Relaxed structures: In5GaAs2P4

A uniaxial stress strained In5GaAs2P4 along [010]. Positive strain is tensile. Indices refer to the conventional cell of the ordered crystal (P1). On the hexagonal axes of the simpler crystal in which P and As, and Ga and In, aren't told apart, [010] is of the type <10-10>. The atoms and the rest of the lattice relaxed, so that the only stress is the imposed one.

In5GaAs2P4 (P1), -1% uniaxial strain along [010], relaxed in PBEsol (VASP):
12
Lattice="0.0047 -6.8116 -0.0001 -3.5411 -0.0061 -6.2424 3.5609 -0.0065 -6.2424" pbc="T T T"
Ga -1.128 -3.435 -10.46
P 1.081 -2.596 -10.388
In 1.123 -0.043 -10.354
P 2.347 -5.986 -8.321
In 2.33 -3.439 -8.318
As -1.178 -5.983 -6.226
In -1.142 -3.358 -6.19
In 1.27 -0.038 -6.204
P 1.294 -2.591 -6.132
P 2.372 -5.803 -4.18
In 1.179 -6.762 -2.169
As 1.261 -2.581 -2.209

In5GaAs2P4 (P1), -2% uniaxial strain along [010], relaxed in PBEsol (VASP):
12
Lattice="0.0048 -6.8218 -0.0001 -3.5053 -0.0061 -6.2676 3.525 -0.0066 -6.2676" pbc="T T T"
Ga -1.113 -3.442 -10.503
P 1.085 -2.598 -10.429
In 1.109 -0.046 -10.395
As -2.241 -2.588 -8.486
P 2.307 -5.992 -8.353
In 2.31 -3.447 -8.349
As -1.183 -5.989 -6.252
In -1.127 -3.366 -6.216
P 1.297 -2.592 -6.157
In 1.255 -0.041 -6.229
P 2.333 -5.808 -4.199
In 1.165 -6.775 -2.179

In5GaAs2P4 (P1), -3% uniaxial strain along [010], relaxed in PBEsol (VASP):
12
Lattice="0.0049 -6.8312 -0.0002 -3.4695 -0.0061 -6.2947 3.4891 -0.0067 -6.2949" pbc="T T T"
Ga -1.096 -3.449 -10.549
P 1.091 -2.6 -10.473
In 1.094 -0.05 -10.44
As -2.199 -2.588 -8.522
P 2.266 -5.998 -8.388
In 2.291 -3.454 -8.384
As -1.19 -5.995 -6.28
In 1.239 -0.043 -6.256
In -1.112 -3.374 -6.243
P 1.301 -2.593 -6.185
P 2.292 -5.812 -4.218
In 1.15 -6.787 -2.189

In5GaAs2P4 (P1), -3% uniaxial strain along [010], other dimensions held, relaxed in PBEsol (VASP):
12
Lattice="0.0043 -6.8006 -0.0001 -3.4695 -0.0062 -6.2187 3.489 -0.0063 -6.2187" pbc="T T T"
Ga -1.099 -3.434 -10.421
P 1.079 -2.587 -10.347
In 1.094 -0.052 -10.314
As -2.213 -2.576 -8.42
P 2.277 -5.969 -8.288
In 2.288 -3.44 -8.283
As -1.177 -5.966 -6.203
In -1.114 -3.359 -6.167
In 1.242 -0.046 -6.18
P 1.289 -2.58 -6.109
P 2.304 -5.783 -4.167
In 1.152 -6.758 -2.163
